Relaxed structures: HfZrTi4N6

One point defect at a time was put into HfZrTi4N6: Ti vacancy (site 3 of 4); Zr vacancy; N interstitial. The perfect cell has 48 atoms. Its lattice was held, and the atoms relaxed.

A neutral Ti vacancy (site 3 of 4) in HfZrTi4N6 (P3m1), 48-atom cell, relaxed in r2SCAN:
{"group": "P3m1", "cell": {"a": 6.157, "c": 15.035}, "sites": [["Hf", "1c", "2/3", "1/3", 0.3247], ["Hf", "3d", 0.1691, 0.3381, 0.335], ["N", "1a", 0, 0, 0.4179], ["N", "1a", 0, 0, 0.9201], ["N", "1b", "1/3", "2/3", 0.2439], ["N", "1b", "1/3", "2/3", 0.7599], ["N", "1c", "2/3", "1/3", 0.081], ["N", "1c", "2/3", "1/3", 0.5769], ["N", "3d", 0.1588, 0.3177, 0.5809], ["N", "3d", 0.1662, 0.3324, 0.0806], ["N", "3d", 0.3282, 0.1641, 0.2429], ["N", "3d", 0.3386, 0.1693, 0.7603], ["N", "3d", 0.5003, 0.0007, 0.9208], ["N", "3d", 0.5071, 0.0142, 0.4135], ["Ti", "1a", 0, 0, 0.1617], ["Ti", "1b", "1/3", "2/3", 0.0011], ["Ti", "1c", "2/3", "1/3", 0.8379], ["Ti", "3d", 0.0039, 0.5019, 0.1592], ["Ti", "3d", 0.1683, 0.3365, 0.8407], ["Ti", "3d", 0.3299, 0.1649, 0.5006], ["Ti", "3d", 0.3328, 0.1664, 0.0011], ["Zr", "1a", 0, 0, 0.676], ["Zr", "3d", 0.0047, 0.5024, 0.6641]]}

A neutral Ti vacancy (site 3 of 4) in HfZrTi4N6 (P3m1), 48-atom cell, relaxed in PBEsol:
{"group": "P3m1", "cell": {"a": 6.113, "c": 14.945}, "sites": [["Hf", "1b", "1/3", "2/3", 0.3249], ["Hf", "3d", 0.3289, 0.1645, 0.3346], ["N", "1a", 0, 0, 0.2427], ["N", "1a", 0, 0, 0.7603], ["N", "1b", "1/3", "2/3", 0.0808], ["N", "1b", "1/3", "2/3", 0.5768], ["N", "1c", "2/3", "1/3", 0.4188], ["N", "1c", "2/3", "1/3", 0.9203], ["N", "3d", 0.0047, 0.5024, 0.7608], ["N", "3d", 0.1669, 0.3338, 0.9209], ["N", "3d", 0.1732, 0.3465, 0.4149], ["N", "3d", 0.334, 0.167, 0.0804], ["N", "3d", 0.3474, 0.1737, 0.5804], ["N", "3d", 0.5024, 0.0047, 0.2419], ["Ti", "1a", 0, 0, 0.001], ["Ti", "1b", "1/3", "2/3", 0.8383], ["Ti", "1c", "2/3", "1/3", 0.1615], ["Ti", "3d", 0.1652, 0.3303, 0.1594], ["Ti", "3d", 0.3309, 0.1655, 0.8407], ["Ti", "3d", 0.5002, 0.0003, 0.0009], ["Ti", "3d", 0.5012, 0.0024, 0.5003], ["Zr", "1c", "2/3", "1/3", 0.6754], ["Zr", "3d", 0.1647, 0.3293, 0.6648]]}

A neutral Zr vacancy in HfZrTi4N6 (P3m1), 48-atom cell, relaxed in r2SCAN:
{"group": "P3m1", "cell": {"a": 6.157, "c": 15.035}, "sites": [["Hf", "1c", "2/3", "1/3", 0.3318], ["Hf", "3d", 0.1662, 0.3324, 0.3298], ["N", "1a", 0, 0, 0.4183], ["N", "1a", 0, 0, 0.9197], ["N", "1b", "1/3", "2/3", 0.2424], ["N", "1b", "1/3", "2/3", 0.7606], ["N", "1c", "2/3", "1/3", 0.08], ["N", "1c", "2/3", "1/3", 0.5787], ["N", "3d", 0.0017, 0.5008, 0.9201], ["N", "3d", 0.1674, 0.3348, 0.0805], ["N", "3d", 0.171, 0.342, 0.5767], ["N", "3d", 0.3347, 0.1673, 0.2419], ["N", "3d", 0.3426, 0.1713, 0.763], ["N", "3d", 0.5005, 0.001, 0.418], ["Ti", "1a", 0, 0, 0.1592], ["Ti", "1b", "1/3", "2/3", 0.495], ["Ti", "1b", "1/3", "2/3", 0.998], ["Ti", "1c", "2/3", "1/3", 0.846], ["Ti", "3d", 0, 0.5, 0.1591], ["Ti", "3d", 0.1613, 0.3226, 0.8359], ["Ti", "3d", 0.3215, 0.1608, 0.5041], ["Ti", "3d", 0.3301, 0.1651, 0.0014], ["Zr", "3d", 0.5, 0.0001, 0.6698]]}

A neutral Zr vacancy in HfZrTi4N6 (P3m1), 48-atom cell, relaxed in PBEsol:
{"group": "P3m1", "cell": {"a": 6.113, "c": 14.945}, "sites": [["Hf", "1c", "2/3", "1/3", 0.3316], ["Hf", "3d", 0.1663, 0.3326, 0.3298], ["N", "1a", 0, 0, 0.4192], ["N", "1a", 0, 0, 0.9197], ["N", "1b", "1/3", "2/3", 0.2412], ["N", "1b", "1/3", "2/3", 0.7612], ["N", "1c", "2/3", "1/3", 0.0799], ["N", "1c", "2/3", "1/3", 0.5785], ["N", "3d", 0.0017, 0.5009, 0.9201], ["N", "3d", 0.1673, 0.3345, 0.0803], ["N", "3d", 0.1702, 0.3403, 0.5771], ["N", "3d", 0.3345, 0.1672, 0.2408], ["N", "3d", 0.3408, 0.1704, 0.7629], ["N", "3d", 0.5006, 0.0011, 0.419], ["Ti", "1a", 0, 0, 0.1592], ["Ti", "1b", "1/3", "2/3", 0.4953], ["Ti", "1b", "1/3", "2/3", 0.9981], ["Ti", "1c", "2/3", "1/3", 0.8457], ["Ti", "3d", 0, 0.5, 0.1591], ["Ti", "3d", 0.1619, 0.3238, 0.8364], ["Ti", "3d", 0.3233, 0.1616, 0.5038], ["Ti", "3d", 0.3308, 0.1654, 0.0011], ["Zr", "3d", 0.5, 0, 0.6699]]}

A neutral N interstitial in HfZrTi4N6 (P3m1), 48-atom cell, relaxed in r2SCAN:
49
Lattice="6.1574 0 0 -3.0787 5.3325 0 0 0 15.0353" pbc="T T T"
Ti 0 0.051 0.023
Ti -1.55 2.721 0.044
Ti 1.55 2.721 0.044
Ti 3.079 0.012 0.111
N 1.534 0.921 1.237
N 4.624 0.921 1.237
N 0 3.574 1.246
N 3.079 3.602 1.249
Ti 0 1.788 2.399
Ti 3.079 1.782 2.416
Ti -1.538 4.468 2.407
Ti 1.538 4.468 2.407
N 1.539 2.656 3.634
N 4.619 2.656 3.634
N 0 5.323 3.632
N 3.079 5.329 3.635
Hf 1.543 0.861 4.94
Hf 4.614 0.861 4.94
Hf 0 3.534 4.938
Hf 3.079 3.535 4.939
N 0 1.737 6.236
N 3.079 1.743 6.235
N -1.542 4.409 6.246
N 1.542 4.409 6.246
Ti 1.552 2.606 7.493
Ti 4.605 2.606 7.493
Ti 0 5.286 7.458
Ti 3.079 5.281 7.488
N 1.552 0.838 8.65
N 4.606 0.838 8.65
N 0 3.398 8.584
N 3.079 3.485 8.631
Zr -1.473 4.332 9.918
Zr 1.473 4.332 9.918
Zr 0 1.659 10.08
Zr 3.079 1.739 10.088
N 0.678 0.035 11.466
N 3.079 0.005 11.464
N 5.48 0.035 11.466
N 1.544 2.672 11.463
N 4.613 2.672 11.463
Ti 0 3.593 12.638
Ti 3.079 3.722 12.557
Ti 1.683 1.015 12.799
Ti 4.475 1.015 12.799
N 0 1.807 13.854
N 3.079 1.944 13.941
N -1.514 4.49 13.9
N 1.514 4.49 13.9

A neutral N interstitial in HfZrTi4N6 (P3m1), 48-atom cell, relaxed in PBEsol:
49
Lattice="6.1131 0 0 -3.0566 5.2941 0 0 0 14.945" pbc="T T T"
Ti 0 0.05 0.022
Ti -1.533 2.704 0.048
Ti 1.533 2.704 0.048
Ti 3.057 0.023 0.098
N 1.522 0.914 1.229
N 4.591 0.914 1.229
N 0 3.555 1.237
N 3.057 3.577 1.238
Ti 0 1.775 2.387
Ti 3.057 1.774 2.4
Ti -1.527 4.436 2.393
Ti 1.527 4.436 2.393
N 1.528 2.639 3.596
N 4.585 2.639 3.596
N 0 5.286 3.595
N 3.057 5.29 3.598
Hf 1.532 0.856 4.907
Hf 4.581 0.856 4.907
Hf 0 3.508 4.908
Hf 3.057 3.509 4.909
N 0 1.723 6.212
N 3.057 1.727 6.209
N -1.531 4.378 6.22
N 1.531 4.378 6.22
Ti 1.543 2.584 7.442
Ti 4.571 2.584 7.442
Ti 0 5.248 7.411
Ti 3.057 5.244 7.438
N 0 3.373 8.529
N 1.541 0.83 8.597
N 4.572 0.83 8.597
N 3.057 3.458 8.577
Zr -1.463 4.297 9.859
Zr 1.463 4.297 9.859
Zr 0 1.645 10.02
Zr 3.057 1.723 10.027
N 0.674 0.03 11.404
N 3.057 0.002 11.399
N 5.44 0.03 11.404
N 1.531 2.651 11.398
N 4.582 2.651 11.398
Ti 3.057 3.683 12.494
Ti 0 3.568 12.566
Ti 1.671 1.015 12.727
Ti 4.443 1.015 12.727
N 0 1.798 13.775
N -1.503 4.459 13.816
N 1.503 4.459 13.816
N 3.057 1.937 13.865
